Relaxed structures: FeCl2

Sheets with different numbers of (0001) layers were taken from layered FeCl2, stacked as in the bulk. Each sheet stands free in vacuum, and its atoms and in-plane lattice relaxed.

A sheet of FeCl2 (P-3m1), 1 layer, spin-polarized, relaxed in rev-vdW-DF2 (VASP):
3
Lattice="3.4667 0 0 -1.7334 3.0023 0 0 0 15.8141" pbc="T T F"
Cl 1.733 1.001 6.494
Fe 0 0 7.907
Cl 0 2.002 9.32

A sheet of FeCl2 (P-3m1), 2 layers, spin-polarized, relaxed in rev-vdW-DF2 (VASP):
6
Lattice="3.4675 0 0 -1.7338 3.0029 0 0 0 21.633" pbc="T T F"
Cl 1.734 1.001 6.465
Fe 0 0 7.878
Cl 0 2.002 9.288
Cl 1.734 1.001 12.345
Fe 0 0 13.755
Cl 0 2.002 15.168

A sheet of FeCl2 (P-3m1), 3 layers, spin-polarized, relaxed in rev-vdW-DF2 (VASP):
9
Lattice="3.4682 0 0 -1.7341 3.0035 0 0 0 27.452" pbc="T T F"
Cl 1.734 1.001 6.442
Fe 0 0 7.855
Cl 0 2.002 9.265
Cl 1.734 1.001 12.315
Fe 0 0 13.726
Cl 0 2.002 15.137
Cl 1.734 1.001 18.187
Fe 0 0 19.597
Cl 0 2.002 21.01

A sheet of FeCl2 (P-3m1), 4 layers, spin-polarized, relaxed in rev-vdW-DF2 (VASP):
12
Lattice="3.4685 0 0 -1.7343 3.0038 0 0 0 33.2709" pbc="T T F"
Cl 1.734 1.001 6.422
Fe 0 0 7.835
Cl 0 2.003 9.245
Cl 1.734 1.001 12.295
Fe 0 0 13.706
Cl 0 2.003 15.116
Cl 1.734 1.001 18.155
Fe 0 0 19.565
Cl 0 2.003 20.976
Cl 1.734 1.001 24.026
Fe 0 0 25.436
Cl 0 2.003 26.849
